Computed properties of Pd6ZnBBi (P-6)

Pd6ZnBBi was built from Pd6AlBBi (P-6; itself made from Ni6BSi2 by substitution) by replacing Al by Zn.

The geometry is from r2SCAN (VASP, 520 eV cutoff) under symmetry constraints. Values from PBEsol (VASP) and the machine-learned potential SevenNet-l3i5 follow a separate relaxation.

Computing times, on virtual CPUs of a shared AMD EPYC server
Method | k-points | One run
r2SCAN (VASP) | 5×5×10 | 4.7 min on 2 CPUs
PBEsol (VASP) | 5×5×10 | 1.8 min on 1 CPU
LAK (VASP) | 5×5×10 | 9.7 min on 1 CPU
SevenNet-l3i5 | n/a | under 1 s on 1 CPU
One run is the wall time to compute the 9-atom cell from scratch, at fixed geometry with those k-points, plus any analysis of its bands, orbitals and charges, which differs between methods.

The density of states is a broadened average over interpolated bands, and can be 20% or more from the value at the Fermi level itself.

The crystal is hexagonal (P-6). Its primitive cell in extended XYZ format, in Å:
9
Lattice="0 3.5474 -6.1442 0 3.5474 6.1442 3.1084 0 0" pbc="T T T"
B 1.554 0 0
Zn 0 3.547 -2.048
Pd 0 5.497 0.012
Pd 0 0.809 1.378
Pd 1.554 2.792 -0.175
Pd 1.554 5.547 -2.331
Pd 0 4.336 4.754
Pd 1.554 2.303 -3.639
Bi 0 3.547 2.048

Property | Method and value
Formation energy (eV/atom) | r2SCAN gives −0.259, PBEsol gives −0.272, SevenNet-l3i5 gives −0.282
Volume per atom (Å³) | r2SCAN gives 15.06, PBEsol gives 14.66, SevenNet-l3i5 gives 15.27
Bulk modulus (GPa) | SevenNet-l3i5 gives 139
Density of states at E_F (states/eV per atom) | r2SCAN gives 0.43, PBEsol gives 0.45

It has no band gap in r2SCAN, and the states at the Fermi level are mainly Pd d.

At 0 K, SevenNet-l3i5 finds it unstable, with imaginary vibration in a supercell of 36 atoms (down to 50i cm⁻¹).